Cubic HfRu7 from first principles

This crystal was modelled from HfRh7 (Fm-3m) by replacing Rh by Ru.

Structure relaxed by r2SCAN in the program VASP. Also run on that structure: RPA@r2SCAN (VASP). Relaxed separately: the hybrid HSE06 (VASP).

Computing times, on virtual CPUs of a shared Intel Xeon server
Method | k-points | One run
r2SCAN (VASP) | 8×8×8 | 3.2 min on 1 CPU
HSE06 (VASP) | 6×6×6 | 40 min on 16 CPUs
RPA@r2SCAN (VASP) | n/a | 2 h on 16 CPUs
One run is the wall time to compute the 8-atom cell from scratch, at fixed geometry with those k-points, plus any analysis of its bands, orbitals and charges, which differs between methods. HSE06 (VASP) takes its exact exchange from every second k-point along each axis. The RPA's time for a cell covers about twenty starts of its program, on the primitive cell and several k-meshes, which count as one run.

The RPA's numerical error is about 5 meV per atom in a crystal with a clear gap and 15 in one without, or at times three times that, so it doesn't resolve smaller differences. HSE06 tends to make a metal's bands too wide and its moments too large, so a GGA is often nearer to measurement. The density of states is a broadened average over interpolated bands, and can be 20% or more from the value at the Fermi level itself.

The crystal is cubic (Fm-3m). Its primitive cell in JSON:
{"lattice_angstrom": [[0.0, 3.8515, 3.8515], [3.8515, 0.0, 3.8515], [3.8515, 3.8515, 0.0]], "species": ["Ru", "Ru", "Ru", "Ru", "Ru", "Ru", "Ru", "Hf"], "fractional": [[0.5, 0.5, 0.5], [0.5, 0.0, 0.0], [0.5, 0.0, 0.5], [0.0, 0.5, 0.5], [0.0, 0.5, 0.0], [0.5, 0.5, 0.0], [0.0, 0.0, 0.5], [0.0, 0.0, 0.0]]}

Formation energy (eV/atom): r2SCAN gives −0.063, HSE06 gives −0.083, RPA@r2SCAN gives −0.048
Volume per atom (Å³): r2SCAN gives 14.28, HSE06 gives 13.99
Bulk modulus (GPa): r2SCAN gives 292
Density of states at E_F (states/eV per atom): r2SCAN gives 0.96, HSE06 gives 0.66

It has no band gap in r2SCAN, and the states at the Fermi level are mainly Ru d. It has none in HSE06 either. The tight-binding model GFN1-xTB disagrees on the bulk modulus, giving 153 GPa. VdW-DF2 in the program VASP disagrees on the volume per atom, giving 15.67 Å³.

At 0 K, PBEsol in the program VASP finds no imaginary vibration at the zone centre, though the machine-learned potential MACE-MPA-0 finds it unstable, with imaginary vibration at the zone centre (down to 50i cm⁻¹).